Orthorhombic Co2SnPb3 from first principles

Co2SnPb3 was modelled from CoSn2 (I4/mcm) by replacing 75% of the Sn by Pb in an ordered pattern.

How was it computed?
r2SCAN: meta-GGA DFT, gave the structure
HSE06: hybrid DFT, relaxed for itself
PBEsol: plane-wave DFT, relaxed for itself

Computing times, on virtual CPUs of a shared AMD EPYC server
Method | k-points | One run
r2SCAN | 9×9×9 | 2.1 min on 1 CPU
PBEsol | 9×9×9 | 80 s on 1 CPU
r2SCAN (second run) | 9×9×9 | 72 s on 1 CPU
HSE06 | 7×7×7 | 74 s on 6 CPUs
One run is the wall time to compute the 6-atom cell from scratch, at fixed geometry with those k-points, plus any analysis of its bands, orbitals and charges, which differs between methods.

The properties listed below are for a state with no moment on Co. HSE06 tends to make a metal's bands too wide and its moments too large, so a GGA is often nearer to measurement. The density of states is a broadened average over interpolated bands, and can be 20% or more from the value at the Fermi level itself.

Where are the atoms?
data_Co2SnPb3
_symmetry_space_group_name_H-M 'Fmm2'
_symmetry_Int_Tables_number 42
_cell_length_a 5.616
_cell_length_b 9.162
_cell_length_c 9.337
_cell_angle_alpha 90
_cell_angle_beta 90
_cell_angle_gamma 90
loop_
_atom_site_label
_atom_site_fract_x
_atom_site_fract_y
_atom_site_fract_z
Co1 0.25 0.25 0.2542
Sn1 0 0 0.3268
Pb1 0 0 0.6643
Pb2 0 0.1685 0.0002

What does the calculation predict?
Formation energy (eV/atom): r2SCAN gives 0.339, HSE06 gives 0.452, PBEsol gives 0.179
Volume per atom (Å³): r2SCAN gives 20.02, HSE06 gives 19.68, PBEsol gives 19.56
Bulk modulus (GPa): PBEsol gives 95
Density of states within 0.4 eV of E_F (states/eV per atom): r2SCAN gives 0.75, HSE06 gives 0.44, PBEsol gives 0.81
Shear modulus (GPa): PBEsol gives 41

It has no band gap in r2SCAN, and the states at the Fermi level are mainly Co d. It has none in HSE06 either. The machine-learned potential PET-OMat-S disagrees on the bulk modulus, giving 63 GPa.

What is known of its stability?
At 0 K, r2SCAN finds no imaginary vibration at the zone centre. In r2SCAN it is unstable against its elements.